Relaxed structures: HfZrH4

The Zr and Hf atoms of HfZrH4 were arranged in different patterns on the sites that they share. All patterns used one cell of 24 atoms with 8 of these sites, and the atoms and the lattice relaxed.

HfZrH4 (P4/mmm), relaxed in r2SCAN (our DFT code) (doubtful: the cells may differ in a second way, such as a distortion that only some of them made, so their differences needn't come from the stated change):
{"group": "P4/mmm", "cell": {"a": 3.227, "c": 5.129}, "sites": [["H", "4i", 0, 0.5, 0.2424], ["Hf", "1c", 0.5, 0.5, 0], ["Zr", "1b", 0, 0, 0.5]]}

HfZrH4 (P4/mmm), relaxed in PBEsol (GPAW) (doubtful: the cells may differ in a second way, such as a distortion that only some of them made, so their differences needn't come from the stated change):
{"group": "P4/mmm", "cell": {"a": 3.205, "c": 5.096}, "sites": [["H", "4i", 0, 0.5, 0.2451], ["Hf", "1c", 0.5, 0.5, 0], ["Zr", "1b", 0, 0, 0.5]]}

HfZrH4 (Fd-3m), unstable to distortion according to a learned potential, relaxed in PBEsol (GPAW):
{"group": "Fd-3m", "origin": 2, "cell": {"a": 9.439}, "sites": [["H", "8a", 0.125, 0.125, 0.125], ["H", "8b", 0.125, 0.125, 0.625], ["H", "48f", 0.1225, 0.375, 0.875], ["Hf", "16d", 0, 0, 0.5], ["Zr", "16c", 0, 0, 0]]}
